Relaxed structures: LaYNb2O8

One point defect at a time was put into LaYNb2O8: O vacancy (site 3 of 4); Nb vacancy (site 1 of 2). The perfect cell has 24 atoms. Its lattice was held, and the atoms relaxed.

LaYNb2O8 (C2), relaxed in PBE:
{"group": "C2", "cell": {"a": 7.349, "b": 11.393, "c": 5.232, "beta": 132.5}, "sites": [["La", "2b", 0, 0.1278, 0.5], ["Nb", "2a", 0, 0.3879, 0], ["Nb", "2b", 0, 0.6113, 0.5], ["O", "4c", 0.1459, 0.7104, 0.398], ["O", "4c", 0.1655, 0.295, 0.9204], ["O", "4c", 0.2448, 0.4625, 0.4377], ["O", "4c", 0.249, 0.5321, 0.9273], ["Y", "2a", 0, 0.873, 0]]}

A neutral O vacancy (site 3 of 4) in LaYNb2O8 (C2), 24-atom cell, relaxed in PBE:
23
Lattice="-0.145 -5.6966 -3.8576 -0.145 5.6966 -3.8576 7.3488 0 -0.0098" pbc="T T T"
O 1.286 0.407 -7.402
O 3.632 -0.383 -6.07
Nb 1.673 1.332 -5.798
La 5.32 1.442 -5.783
O 6.819 -0.556 -5.515
O 3.882 -3.295 -5.398
O 0.235 2.471 -5.411
O 1.955 0.402 -4.18
O 5.054 3.347 -4.178
O 1.406 -2.361 -4.102
Y 3.535 -1.403 -3.933
Y -0.142 4.25 -3.856
Nb 3.541 4.4 -3.894
Nb 7.193 -1.344 -3.849
O 5.071 0.394 -3.57
O 5.667 -2.362 -3.495
O 2.034 3.366 -3.526
O 6.906 2.403 -2.308
O 0.08 -0.39 -2.204
Nb 5.47 1.278 -1.941
La 1.787 1.449 -1.936
O 3.359 -0.501 -1.722
O 5.747 0.351 -0.3

A neutral Nb vacancy (site 1 of 2) in LaYNb2O8 (C2), 24-atom cell, spin-polarized, relaxed in PBE:
23
Lattice="-0.145 -5.6966 -3.8576 -0.145 5.6966 -3.8576 7.3488 0 -0.0098" pbc="T T T"
Nb 1.758 1.256 -5.874
La 5.3 1.45 -5.742
O 6.863 -0.483 -5.566
O 3.322 -0.111 -5.639
O 3.795 -3.224 -5.357
O 0.281 2.373 -5.303
O 1.314 -2.391 -4.202
O 5.703 -5.217 -4.117
O 1.778 0.264 -4.147
Y 3.529 -1.526 -3.862
Nb -0.145 -1.288 -3.858
O 5.291 3.111 -3.941
Y -0.145 4.329 -3.858
O 1.768 3.111 -3.784
O 1.356 -5.217 -3.608
O 5.28 0.264 -3.577
O 5.745 -2.391 -3.523
O 3.264 -3.224 -2.368
O 6.778 2.373 -2.422
O 0.196 -0.483 -2.159
O 3.737 -0.111 -2.086
La 1.759 1.45 -1.983
Nb 5.301 1.256 -1.851
